Computed properties of W4Rh (I4/mmm)

This crystal was modelled from W4Ag (I4/mmm; itself made from W by substitution) by replacing Ag by Rh.

Method
r2SCAN: meta-GGA DFT, gave the structure
PBEsol: plane-wave DFT, relaxed for itself

Computing times, on virtual CPUs of a shared AMD EPYC server
Method | k-points | One run
r2SCAN | 12×12×12 | 70 s on 1 CPU
PBEsol | 12×12×12 | 41 s on 1 CPU
r2SCAN+SOC | 12×12×12 | 95 s on 2 CPUs
HSE06 | 10×10×10 | 48 s on 8 CPUs
PBEsol+DMFT (w2dynamics) | 12×12×12 | not given
One run is the wall time to compute the 5-atom cell from scratch, at fixed geometry with those k-points, plus any analysis of its bands, orbitals and charges, which differs between methods. DMFT's k-points and times are for primitive cells, which can have fewer atoms, and one run covers its bands and all the iterations of its loop.

A machine-learned potential finds that this structure, once disturbed, distorts and gains at least 20 meV per atom. The plasma energy is the unscreened one, from the bands' slopes on the Fermi surface, which was sampled on a fine grid of its own, and not on the k-mesh. It is not the plasmon's energy, which is shifted by transitions between bands. Among metals that have been measured, Drude fits to optical data mostly come within 10% of such values for simple and noble metals. They are up to about 40% lower for transition metals and their compounds, and lower still for strongly correlated ones. The mean over directions is a root mean square. Spin-orbit coupling can matter with W: in tests on metals with 5d elements, it lowered the plasma energy by 5% typically and 17% at most. The product ρλ of resistivity and mean free path follows from the Fermi surface alone, which was sampled on a fine grid of its own, and not on the k-mesh. It assumes one mean free path λ for all electrons, and gives neither ρ nor λ by itself. The smaller it is, the less resistivity a thin film's or wire's surfaces add. As a guide to real films it is rough: among metals that have been measured, fits to resistivity against thickness match it for some, and are larger for most, at times tenfold. The mean over directions is a harmonic one, and can be far from the value in any one direction: here the values in the basal plane and along c differ by a factor of up to 1.5. Spin-orbit coupling can matter with W: in tests on W and Pt, it raised ρλ by 10 to 25%.

Structure
The crystal is tetragonal (I4/mmm). Its primitive cell in extended XYZ format, in Å:
5
Lattice="0 -3.1713 0 -3.1713 0 0 1.5857 -1.5857 -7.7618" pbc="T T T"
Rh 0 0 0
W 0 -3.171 -6.183
W -1.586 -1.586 -4.686
W 0 -3.171 -3.075
W -1.586 -1.586 -1.579

Stability
At 0 K, PBEsol finds no imaginary vibration at the zone centre, though the machine-learned potential MACE-MPA-0 finds it unstable, with imaginary vibration in a supercell of 80 atoms (down to 120i cm⁻¹). In r2SCAN it is unstable against its elements.

Properties
Property | r2SCAN | PBEsol
Formation energy (eV/atom) | 0.205 | 0.184
Volume per atom (Å³) | 15.61 | 15.39
Drude plasma energy (mean over directions), in eV | 5.03 | 5.23
Resistivity times mean free path, ρλ (mean over directions), in 10⁻¹⁶ Ω m² | 7.70 | 7.35

It has no band gap in r2SCAN, and the states at the Fermi level are mainly W d and Rh d. It has none in HSE06 either. Dynamical mean-field theory (PBEsol+DMFT in w2dynamics; U = 4.5 eV and J = 0.67 eV on Rh d) describes the paramagnet at 600 K. Such results depend on U and J. The paramagnet is a Fermi liquid. It has a mass enhancement of 1.1 and no large unscreened d moment.